Ba3Ru2FeO9 (P63/mmc)

The starting structure is Materials Project mp-1214638.

Method
VASP relaxed the atoms and the lattice in PBE+U, with PBE PAW potentials (O, Fe_pv, Ru_pv, Ba_sv_GW), a 520 eV cutoff, Gaussian smearing of 0.05 eV, U = 5.3 eV on Fe d and 5×5×2 k-points along the computed cell's own vectors. r2SCAN was run once at that geometry, with no U, from the same starting spins. The spins are collinear and spin–orbit coupling is left out, so no moment has an orbital part. An atom's moment is the part within a sphere round it, so the atoms' moments needn't add up to the cell's. In a test, such moments on V to Ni lay typically 0.2 to 0.4 μB from measured ordered moments. In a test, a search of spin orders like the one below ended with antiparallel spins for three in four known antiferromagnets, and with parallel ones for seven in eight ferromagnets.

Computing times, on virtual CPUs of a shared server
Method | k-points | Work | Runs | Total CPU time
PBE+U (VASP) | 5×5×2 | 1 cell of 30 atoms, relaxed | 7 | 8.9 h
r2SCAN (VASP) | 5×5×2 | 1 cell of 30 atoms, fixed geometry | 1 | 2 h
A total includes any relaxation, mostly from another method's geometry, and further runs for band edges, spin states, other properties or references, whose cells and meshes can differ.

In a metal, r2SCAN tends to overstate moments. The PBE+U formation energy is against the pure elements, each relaxed by the same method but with no U on Fe. It includes the fitted corrections of Wang et al. (2021) that the Materials Project uses: −0.687 eV for each O and −2.256 eV for each Fe. In a test on known compounds, such values lay typically 0.05 eV per atom from measured enthalpies, and over 0.18 in one case of ten. It doesn't show whether the crystal is stable against other compounds.

Structure
The crystal is hexagonal (P63/mmc). Its 30-atom cell in JSON:
{"lattice_angstrom": [[5.7818, 0.0, 0.0], [-2.8909, 5.0072, 0.0], [0.0, 0.0, 14.069]], "species": ["O", "O", "O", "O", "O", "O", "O", "O", "O", "O", "O", "O", "O", "O", "O", "O", "O", "O", "Fe", "Fe", "Ru", "Ru", "Ru", "Ru", "Ba", "Ba", "Ba", "Ba", "Ba", "Ba"], "fractional": [[0.3387, 0.1693, 0.0826], [0.6613, 0.8307, 0.9174], [0.8307, 0.1693, 0.0826], [0.6613, 0.8307, 0.5826], [0.1693, 0.8307, 0.9174], [0.3387, 0.1693, 0.4174], [0.8307, 0.6613, 0.0826], [0.1693, 0.8307, 0.5826], [0.1693, 0.3387, 0.9174], [0.8307, 0.1693, 0.4174], [0.1693, 0.3387, 0.5826], [0.8307, 0.6613, 0.4174], [0.0171, 0.5086, 0.75], [0.9829, 0.4914, 0.25], [0.4914, 0.5086, 0.75], [0.5086, 0.4914, 0.25], [0.4914, 0.9829, 0.75], [0.5086, 0.0171, 0.25], [0.0, 0.0, 0.5], [0.0, 0.0, 0.0], [0.6667, 0.3333, 0.161], [0.3333, 0.6667, 0.839], [0.3333, 0.6667, 0.661], [0.6667, 0.3333, 0.339], [0.6667, 0.3333, 0.5882], [0.3333, 0.6667, 0.4118], [0.3333, 0.6667, 0.0882], [0.6667, 0.3333, 0.9118], [0.0, 0.0, 0.75], [0.0, 0.0, 0.25]]}

Spin moments in μB, in the same order of atoms:
PBE+U: 0.17 0.17 0.17 0.17 0.17 0.17 0.17 0.17 0.17 0.17 0.17 0.17 0.11 0.11 0.11 0.11 0.11 0.11 4.22 4.22 1.01 1.01 1.01 1.01 0.00 0.00 0.00 0.00 0.01 0.01
r2SCAN: 0.23 0.23 0.23 0.23 0.23 0.23 0.23 0.23 0.23 0.23 0.23 0.23 0.14 0.14 0.14 0.14 0.14 0.14 4.03 4.03 1.82 1.82 1.82 1.82 0.00 0.00 0.00 0.00 0.00 0.00

Results
Property | Method and value
Net spin moment of the 30-atom cell | PBE+U gives 15.99 μB, r2SCAN gives 19.85 μB
Formation energy | PBE+U gives −2.303 eV/atom
Volume | PBE+U gives 13.58 Å³ per atom

In PBE+U the state given has parallel spins, and no gap or one of under 0.1 eV. Its spins started with sizes of 5 μB on Fe and 2 μB on Ru. The crystal was first relaxed from a start with parallel spins, and two other patterns of signs were then tried at that geometry. The first state is the one given. The nearest other had antiparallel spins that don't cancel, with a net moment of 5.99 μB for this cell, and lay 12 meV per atom of Fe or Ru above it. An order that wasn't tried may lie lower. The relaxation kept the symmetry of the atoms and their starting spins. Any distortions of under 0.02 Å were then averaged out. r2SCAN reached another spin state than PBE+U did.